Relaxed structures: TaNbCN

In TaNbCN, every Nb atom was replaced by Ti, V or Ru. Each began in the structure of TaNbCN, and the atoms and the lattice relaxed within its symmetry.

TaNbCN (P4/mmm), unstable to distortion according to a learned potential, relaxed in LDA (VASP):
{"group": "P4/mmm", "cell": {"a": 3.102, "c": 4.4}, "sites": [["C", "1d", 0.5, 0.5, 0.5], ["N", "1a", 0, 0, 0], ["Nb", "1b", 0, 0, 0.5], ["Ta", "1c", 0.5, 0.5, 0]]}

TaTiCN (P4/mmm), relaxed in r2SCAN (VASP):
{"group": "P4/mmm", "cell": {"a": 3.082, "c": 4.376}, "sites": [["C", "1d", 0.5, 0.5, 0.5], ["N", "1a", 0, 0, 0], ["Ta", "1c", 0.5, 0.5, 0], ["Ti", "1b", 0, 0, 0.5]]}

TaVCN (P4/mmm), relaxed in r2SCAN (VASP):
{"group": "P4/mmm", "cell": {"a": 3.025, "c": 4.359}, "sites": [["C", "1d", 0.5, 0.5, 0.5], ["N", "1a", 0, 0, 0], ["Ta", "1c", 0.5, 0.5, 0], ["V", "1b", 0, 0, 0.5]]}

TaVCN (P4/mmm), relaxed in PBE (GPAW):
{"group": "P4/mmm", "cell": {"a": 3.036, "c": 4.374}, "sites": [["C", "1d", 0.5, 0.5, 0.5], ["N", "1a", 0, 0, 0], ["Ta", "1c", 0.5, 0.5, 0], ["V", "1b", 0, 0, 0.5]]}

TaVCN (P4/mmm), relaxed in LDA (VASP):
{"group": "P4/mmm", "cell": {"a": 2.991, "c": 4.304}, "sites": [["C", "1d", 0.5, 0.5, 0.5], ["N", "1a", 0, 0, 0], ["Ta", "1c", 0.5, 0.5, 0], ["V", "1b", 0, 0, 0.5]]}

TaRuCN (P4/mmm), unstable to distortion according to a learned potential, relaxed in PBE (GPAW):
{"group": "P4/mmm", "cell": {"a": 3.073, "c": 4.465}, "sites": [["C", "1d", 0.5, 0.5, 0.5], ["N", "1a", 0, 0, 0], ["Ru", "1b", 0, 0, 0.5], ["Ta", "1c", 0.5, 0.5, 0]]}

TaRuCN (P4/mmm), unstable to distortion according to a learned potential, relaxed in LDA (VASP):
{"group": "P4/mmm", "cell": {"a": 3.031, "c": 4.399}, "sites": [["C", "1d", 0.5, 0.5, 0.5], ["N", "1a", 0, 0, 0], ["Ru", "1b", 0, 0, 0.5], ["Ta", "1c", 0.5, 0.5, 0]]}

TaRuCN (P4/mmm), held on the lattice of TaNbCN, relaxed in r2SCAN (VASP):
{"group": "P4/mmm", "cell": {"a": 3.137, "c": 4.448}, "sites": [["C", "1d", 0.5, 0.5, 0.5], ["N", "1a", 0, 0, 0], ["Ru", "1b", 0, 0, 0.5], ["Ta", "1c", 0.5, 0.5, 0]]}

TaRuCN (P4/mmm), held on the lattice of TaNbCN, relaxed in PBE (GPAW):
{"group": "P4/mmm", "cell": {"a": 3.14, "c": 4.455}, "sites": [["C", "1d", 0.5, 0.5, 0.5], ["N", "1a", 0, 0, 0], ["Ru", "1b", 0, 0, 0.5], ["Ta", "1c", 0.5, 0.5, 0]]}

TaRuCN (P4/mmm), held on the lattice of TaNbCN, relaxed in LDA (VASP):
{"group": "P4/mmm", "cell": {"a": 3.102, "c": 4.4}, "sites": [["C", "1d", 0.5, 0.5, 0.5], ["N", "1a", 0, 0, 0], ["Ru", "1b", 0, 0, 0.5], ["Ta", "1c", 0.5, 0.5, 0]]}
